Mo4CrAlN2 (P-6m2)

This crystal was modelled from Zr4CrAlN2 (P-6m2; itself made from Zr2AlN by substitution) by replacing Zr by Mo.

Method
Structure relaxed by PBEsol in the program Quantum ESPRESSO. Relaxed separately: the machine-learned potential MACE-MPA-0, r2SCAN (VASP) and r2SCAN-L (VASP).

Computing times, on virtual CPUs of a shared Intel Xeon server
Method | k-points | One run
PBEsol (Quantum ESPRESSO) | 13×13×3 | 2.4 min on 8 CPUs
r2SCAN (VASP) | 13×13×3 | not given
r2SCAN-L (VASP) | 13×13×3 | not given
RPA@r2SCAN (VASP) | n/a | not given
MACE-MPA-0 | n/a | under 1 s on 1 CPU
One run is the wall time to compute the 8-atom cell from scratch, at fixed geometry with those k-points, plus any analysis of its bands, orbitals and charges, which differs between methods. The RPA's time for a cell covers about twenty starts of its program, on the primitive cell and several k-meshes, which count as one run.

A machine-learned potential finds that this structure, once disturbed, distorts and gains at least 73 meV per atom. The properties listed below are for a state with no moment on Cr. r2SCAN-L is an orbital-free form of r2SCAN, which takes the density's Laplacian in place of the kinetic energy density. The density of states is a broadened average over interpolated bands, and can be 20% or more from the value at the Fermi level itself.

Properties
Property | PBEsol | MACE-MPA-0 | r2SCAN | r2SCAN-L
Formation energy (eV/atom) | −0.136 | −0.054 | −0.039 | n/a
Volume per atom (Å³) | 12.30 | 12.65 | 12.51 | 12.58
Density of states at E_F (states/eV per atom) | 0.94 | n/a | 0.88 | 0.96

It has no band gap in PBEsol, and the states at the Fermi level are mainly Mo d and Cr d. PBEsol+DMFT in the program w2dynamics has no result, as its moments came out too far above those with which the cell was relaxed.

Stability
At 0 K, MACE-MPA-0 finds it unstable, with imaginary vibration at the zone centre (down to 94i cm⁻¹). The RPA's numerical error is about 5 meV per atom in a crystal with a clear gap and 15 in one without, or at times three times that, so it doesn't resolve smaller differences. Its formation energies count from magnetic elements whose own energies can be 0.1 to 0.2 eV per atom off. In RPA@r2SCAN (VASP), at the PBEsol geometry and so with some strain energy, this crystal's formation energy from the elements is −0.051 eV/atom.

Structure
data_Mo4CrAlN2
_symmetry_space_group_name_H-M 'P-6m2'
_symmetry_Int_Tables_number 187
_cell_length_a 2.828
_cell_length_b 2.828
_cell_length_c 14.201
_cell_angle_alpha 90
_cell_angle_beta 90
_cell_angle_gamma 120
loop_
_atom_site_label
_atom_site_fract_x
_atom_site_fract_y
_atom_site_fract_z
N1 0 0 0.2524
Al1 0.6667 0.3333 0
Cr1 0.3333 0.6667 0.5
Mo1 0.6667 0.3333 0.3483
Mo2 0.3333 0.6667 0.1573